Relaxed structures: Pb2SeTe

In Pb2SeTe, one Pb atom in 12 (site 1 of 6) was replaced by Sb or Au. All runs used one cell of 24 atoms, in which the atoms and the lattice relaxed.

Pb2SeTe (Pm), relaxed in r2SCAN (VASP):
{"group": "Pm", "cell": {"a": 7.787, "b": 4.495, "c": 11.051, "beta": 90.1}, "sites": [["Pb", "1a", 0.0156, 0, 0.0051], ["Pb", "1a", 0.3381, 0, 0.316], ["Pb", "1a", 0.664, 0, 0.6671], ["Pb", "1b", 0.1722, 0.5, 0.6711], ["Pb", "1b", 0.4886, 0.5, 0.9997], ["Pb", "1b", 0.8308, 0.5, 0.3135], ["Se", "1a", 0.3314, 0, 0.8467], ["Se", "1a", 0.6644, 0, 0.1665], ["Se", "1b", 0.1653, 0.5, 0.1703], ["Te", "1a", 0.999, 0, 0.5042], ["Te", "1b", 0.4987, 0.5, 0.4963], ["Te", "1b", 0.8321, 0.5, 0.8434]]}

Sb substituting for Pb (site 1 of 6) in Pb2SeTe (Pm), 1 in 12, relaxed in r2SCAN (VASP):
24
Lattice="0 -9.0366 0 -7.7766 -4.5183 0.0319 0.0454 -4.5183 -10.9708" pbc="T T T"
Sb -0.116 -13.555 -10.932
Se -2.357 -13.555 -9.422
Te -6.479 -15.885 -9.296
Te -6.479 -11.225 -9.296
Se -2.54 -9.037 -9.268
Pb -1.312 -11.294 -7.36
Pb -1.312 -6.779 -7.36
Pb -5.127 -9.037 -7.275
Pb -5.188 -13.555 -7.242
Te -7.745 -13.555 -5.529
Te -7.745 -9.037 -5.474
Te -3.856 -11.328 -5.438
Te -3.856 -6.745 -5.438
Pb -6.451 -11.286 -3.391
Pb -2.63 -9.037 -3.418
Pb -6.451 -6.788 -3.391
Pb -2.598 -4.518 -3.421
Se -5.161 -9.037 -1.809
Se -1.261 -6.841 -1.813
Se -5.15 -4.518 -1.778
Se -1.261 -2.196 -1.813
Pb -0.137 -4.518 -0.065
Pb -3.805 -6.715 -0.032
Pb -3.805 -2.322 -0.032

Sb substituting for Pb (site 1 of 6) in Pb2SeTe (Pm), 1 in 12, relaxed in PBE (VASP):
24
Lattice="0 -9.082 0 -7.8216 -4.541 0.0335 0.0478 -4.541 -11.004" pbc="T T T"
Se -2.367 -13.623 -9.437
Te -6.512 -15.971 -9.315
Te -6.512 -11.275 -9.315
Se -2.555 -9.082 -9.27
Pb -1.32 -11.35 -7.404
Pb -1.32 -6.814 -7.404
Pb -5.229 -13.623 -7.281
Pb -5.154 -9.082 -7.3
Te -7.79 -13.623 -5.529
Te -7.795 -9.082 -5.474
Te -3.873 -11.397 -5.445
Te -3.873 -6.767 -5.445
Pb -6.487 -11.342 -3.423
Pb -2.654 -9.082 -3.447
Pb -6.487 -6.822 -3.423
Pb -2.618 -4.541 -3.431
Se -5.189 -9.082 -1.794
Se -1.251 -6.901 -1.799
Se -5.205 -4.541 -1.762
Se -1.251 -2.181 -1.799
Pb -0.132 -4.541 -0.064
Sb -0.148 -9.082 -0.011
Pb -3.83 -6.764 -0.033
Pb -3.83 -2.318 -0.033

Au substituting for Pb (site 1 of 6) in Pb2SeTe (Pm), 1 in 12, relaxed in r2SCAN (VASP):
24
Lattice="0 -8.8921 0 -7.7933 -4.446 0.119 0.1691 -4.446 -10.9396" pbc="T T T"
Te -6.503 -15.823 -9.324
Te -6.503 -10.853 -9.324
Se -2.416 -8.892 -9.186
Se -2.703 -13.338 -8.997
Pb -1.261 -11.146 -7.38
Pb -1.261 -6.638 -7.38
Pb -5.08 -13.338 -7.348
Pb -5.05 -8.892 -7.232
Te -3.825 -11.23 -5.362
Te -7.596 -8.892 -5.387
Te -0.014 -8.892 -5.447
Te -3.825 -6.555 -5.362
Pb -2.515 -8.892 -3.449
Pb -2.522 -4.446 -3.415
Pb -6.419 -11.166 -3.327
Pb -6.419 -6.618 -3.327
Se -4.898 -4.446 -1.811
Se -5.197 -8.892 -1.684
Se -1.136 -6.982 -1.609
Se -1.136 -1.911 -1.609
Au -0.05 -8.892 -0.104
Pb -0.093 -4.446 -0.095
Pb -3.807 -6.696 0.036
Pb -3.807 -2.196 0.036

Au substituting for Pb (site 1 of 6) in Pb2SeTe (Pm), 1 in 12, relaxed in PBE (VASP):
24
Lattice="0 -8.9349 0 -7.8387 -4.4675 0.1174 0.1669 -4.4675 -11.0137" pbc="T T T"
Te -6.546 -15.909 -9.389
Te -6.546 -10.896 -9.389
Se -2.434 -8.935 -9.241
Se -2.725 -13.402 -9.052
Pb -5.126 -13.402 -7.401
Pb -1.272 -11.202 -7.431
Pb -1.272 -6.668 -7.431
Pb -5.071 -8.935 -7.281
Te -0.015 -8.935 -5.487
Te -3.849 -11.286 -5.399
Te -7.64 -8.935 -5.421
Te -3.849 -6.584 -5.399
Pb -2.54 -8.935 -3.481
Pb -6.455 -11.22 -3.36
Pb -6.455 -6.65 -3.36
Pb -2.522 -4.467 -3.434
Se -4.923 -4.467 -1.823
Se -5.227 -8.935 -1.699
Se -1.14 -7.01 -1.619
Se -1.14 -1.925 -1.619
Au -0.053 -8.935 -0.11
Pb -0.091 -4.467 -0.09
Pb -3.832 -6.726 0.034
Pb -3.832 -2.209 0.034
